Relaxed structures: MgCdTe2

In MgCdTe2, one Te atom in 18 (next to 3 Cd and 1 Mg) was replaced by Cl or Bi. All runs used one cell of 36 atoms, in which the atoms and the lattice relaxed.

Cl substituting for Te (next to 3 Cd and 1 Mg) in MgCdTe2 (P3m1), 1 in 18, relaxed in PBE (VASP):
{"group": "R3m", "cell": {"a": 13.947, "c": 22.716}, "sites": [["Cd", "9b", 0.2195, 0.439, 0.2218], ["Cd", "9b", 0.2198, 0.1099, 0.8862], ["Cd", "9b", 0.2216, 0.4433, 0.8895], ["Cl", "3a", 0, 0, 0.6091], ["Mg", "3a", 0, 0, 0.0568], ["Mg", "3a", 0, 0, 0.3883], ["Mg", "3a", 0, 0, 0.7167], ["Mg", "18c", 0.0008, 0.3341, 0.7235], ["Te", "3a", 0, 0, 0.2648], ["Te", "3a", 0, 0, 0.932], ["Te", "9b", 0.2203, 0.1101, 0.7597], ["Te", "9b", 0.2205, 0.1102, 0.4287], ["Te", "9b", 0.2218, 0.1109, 0.0962], ["Te", "18c", 0.0027, 0.3342, 0.5991]]}

Bi substituting for Te (next to 3 Cd and 1 Mg) in MgCdTe2 (P3m1), 1 in 18, spin-polarized, relaxed in PBE (VASP):
{"group": "R3m", "cell": {"a": 13.902, "c": 22.913}, "sites": [["Bi", "3a", 0, 0, 0.6059], ["Cd", "9b", 0.2166, 0.1083, 0.551], ["Cd", "9b", 0.2214, 0.4428, 0.5569], ["Cd", "9b", 0.2218, 0.4435, 0.8875], ["Mg", "3a", 0, 0, 0.0564], ["Mg", "3a", 0, 0, 0.3877], ["Mg", "3a", 0, 0, 0.7316], ["Mg", "18c", 0, 0.3321, 0.7223], ["Te", "3a", 0, 0, 0.2641], ["Te", "3a", 0, 0, 0.9328], ["Te", "9b", 0.2209, 0.4418, 0.4317], ["Te", "9b", 0.2219, 0.4437, 0.0928], ["Te", "9b", 0.222, 0.4441, 0.7621], ["Te", "18c", 0.0025, 0.3339, 0.2653]]}
